Crystal record: SrSc2HfGe2 (I4mm)

The starting structure is that of LaScSi (I4/mmm), with Si replaced by Ge and La replaced by equal parts of Sr and Hf in one ordered arrangement.

PBE: plane-wave DFT (GPAW), gave the structure
SevenNet-l3i5: machine-learned potential, relaxed for itself

Computing times, on virtual CPUs of a shared server
Method | k-points | One run
PBE (GPAW) | 9×9×9 | 18 min on 4 CPUs
SevenNet-l3i5 | n/a | under 1 s on 1 CPU
One run is the wall time to compute the 6-atom cell from scratch, at fixed geometry with those k-points, plus any analysis of its bands, orbitals and charges, which differs between methods.

The density of states is a broadened average over interpolated bands, and can be 20% or more from the value at the Fermi level itself.

Formation energy (eV/atom): PBE gives −0.389, SevenNet-l3i5 gives −0.465
Volume per atom (Å³): PBE gives 23.92, SevenNet-l3i5 gives 23.60
Bulk modulus (GPa): SevenNet-l3i5 gives 63
Density of states at E_F (states/eV per atom): PBE gives 1.22

It has no band gap in PBE, and the states at the Fermi level are mainly Sc d and Hf d.

At 0 K, SevenNet-l3i5 finds no imaginary vibration in a supercell of 24 atoms.

The crystal is tetragonal, I4mm (No. 107), with a = 4.226 Å, c = 16.073 Å. Its sites are Sc 4b (0, 1/2, 0.0069); Ge 2a (0, 0, 0.8850), 2a (0, 0, 0.1275); Sr 2a (0, 0, 0.3172); Hf 2a (0, 0, 0.6565).